Relaxed structures: FePtPd3Ni3

In FePtPd3Ni3, every Ni atom was replaced by Mn, Cu or Ir. Each began in the structure of FePtPd3Ni3, and the atoms and the lattice relaxed within its symmetry.

FePtPd3Ni3 (Pmm2), spin-polarized, relaxed in PBEsol (Quantum ESPRESSO):
{"group": "Pmm2", "cell": {"a": 3.681, "b": 3.759, "c": 7.422}, "sites": [["Fe", "1a", 0, 0, 0.0081], ["Ni", "1c", 0.5, 0, 0.2393], ["Ni", "1d", 0.5, 0.5, 0.0056], ["Ni", "1d", 0.5, 0.5, 0.4935], ["Pd", "1b", 0, 0.5, 0.239], ["Pd", "1b", 0, 0.5, 0.7603], ["Pd", "1c", 0.5, 0, 0.7622], ["Pt", "1a", 0, 0, 0.4921]]}

FePtPd3Mn3 (Pmm2), spin-polarized, not the ground state, relaxed in PBEsol (Quantum ESPRESSO):
{"group": "Pmm2", "cell": {"a": 3.683, "b": 3.898, "c": 7.794}, "sites": [["Fe", "1a", 0, 0, 0.0001], ["Mn", "1c", 0.5, 0, 0.2482], ["Mn", "1d", 0.5, 0.5, 0.5098], ["Mn", "1d", 0.5, 0.5, 0.9928], ["Pd", "1b", 0, 0.5, 0.2402], ["Pd", "1b", 0, 0.5, 0.7554], ["Pd", "1c", 0.5, 0, 0.7594], ["Pt", "1a", 0, 0, 0.4941]]}

FePtPd3Cu3 (Pmm2), spin-polarized, relaxed in PBEsol (Quantum ESPRESSO):
{"group": "Pmm2", "cell": {"a": 3.769, "b": 3.809, "c": 7.36}, "sites": [["Cu", "1c", 0.5, 0, 0.2443], ["Cu", "1d", 0.5, 0.5, 0.0039], ["Cu", "1d", 0.5, 0.5, 0.4965], ["Fe", "1a", 0, 0, 0.0009], ["Pd", "1b", 0, 0.5, 0.235], ["Pd", "1b", 0, 0.5, 0.762], ["Pd", "1c", 0.5, 0, 0.7642], ["Pt", "1a", 0, 0, 0.4933]]}

FePtPd3Ir3 (Pmm2), spin-polarized, relaxed in PBEsol (Quantum ESPRESSO):
{"group": "Pmm2", "cell": {"a": 3.829, "b": 3.83, "c": 7.677}, "sites": [["Fe", "1a", 0, 0, 0.0046], ["Ir", "1c", 0.5, 0, 0.2433], ["Ir", "1d", 0.5, 0.5, 0.0033], ["Ir", "1d", 0.5, 0.5, 0.4954], ["Pd", "1b", 0, 0.5, 0.2415], ["Pd", "1b", 0, 0.5, 0.7581], ["Pd", "1c", 0.5, 0, 0.7573], ["Pt", "1a", 0, 0, 0.4966]]}

FePtPd3Ir3 (Pmm2), held on the lattice of FePtPd3Ni3, spin-polarized, relaxed in r2SCAN (VASP):
{"group": "Pmm2", "cell": {"a": 3.716, "b": 3.803, "c": 7.451}, "sites": [["Fe", "1a", 0, 0, 0.003], ["Ir", "1c", 0.5, 0, 0.2425], ["Ir", "1d", 0.5, 0.5, 0.0013], ["Ir", "1d", 0.5, 0.5, 0.4975], ["Pd", "1b", 0, 0.5, 0.2421], ["Pd", "1b", 0, 0.5, 0.7574], ["Pd", "1c", 0.5, 0, 0.7582], ["Pt", "1a", 0, 0, 0.498]]}

FePtPd3Ir3 (Pmm2), held on the lattice of FePtPd3Ni3, spin-polarized, relaxed in PBEsol (Quantum ESPRESSO):
{"group": "Pmm2", "cell": {"a": 3.681, "b": 3.759, "c": 7.422}, "sites": [["Fe", "1a", 0, 0, 0.0034], ["Ir", "1c", 0.5, 0, 0.2417], ["Ir", "1d", 0.5, 0.5, 0.0016], ["Ir", "1d", 0.5, 0.5, 0.4975], ["Pd", "1b", 0, 0.5, 0.2419], ["Pd", "1b", 0, 0.5, 0.7575], ["Pd", "1c", 0.5, 0, 0.7582], ["Pt", "1a", 0, 0, 0.4981]]}
